AlInZr2N4 (Cmmm)

AlInZr2N4 was derived from ScInZr2N4 (Cmmm; itself made from ZrN by substitution) by replacing Sc by Al.

Structure relaxed by PBEsol in the program VASP. Relaxed separately: the machine-learned potential PET-OMat-S.

Computing times, on virtual CPUs of a shared server
Method | k-points | One run
PBEsol (VASP) | 7×7×12 | 4 min on 1 CPU
r2SCAN (VASP) | 7×7×12 | 2.7 min on 8 CPUs
PET-OMat-S | n/a | under 1 s on 1 CPU
One run is the wall time to compute the 8-atom cell from scratch, at fixed geometry with those k-points, plus any analysis of its bands, orbitals and charges, which differs between methods.

A machine-learned potential finds that this structure, once disturbed, distorts and gains at least 19 meV per atom. The density of states is a broadened average over interpolated bands, and can be 20% or more from the value at the Fermi level itself.

data_AlInZr2N4
_symmetry_space_group_name_H-M 'Cmmm'
_symmetry_Int_Tables_number 65
_cell_length_a 6.367
_cell_length_b 9.108
_cell_length_c 3.168
_cell_angle_alpha 90
_cell_angle_beta 90
_cell_angle_gamma 90
loop_
_atom_site_label
_atom_site_fract_x
_atom_site_fract_y
_atom_site_fract_z
N1 0.2233 0 0
N2 0 0.2327 0.5
Al1 0 0 0.5
Zr1 0.25 0.25 0
In1 0 0.5 0.5

Method | Formation energy (eV/atom) | Volume per atom (Å³) | Bulk modulus (GPa) | Density of states at E_F (states/eV per atom)
PBEsol | −1.052 | 11.48 | n/a | 0.26
PET-OMat-S | −0.926 | 11.81 | 189 | n/a

It has no band gap in PBEsol.

At 0 K, PET-OMat-S finds it unstable, with imaginary vibration in a supercell of 16 atoms (down to 303i cm⁻¹).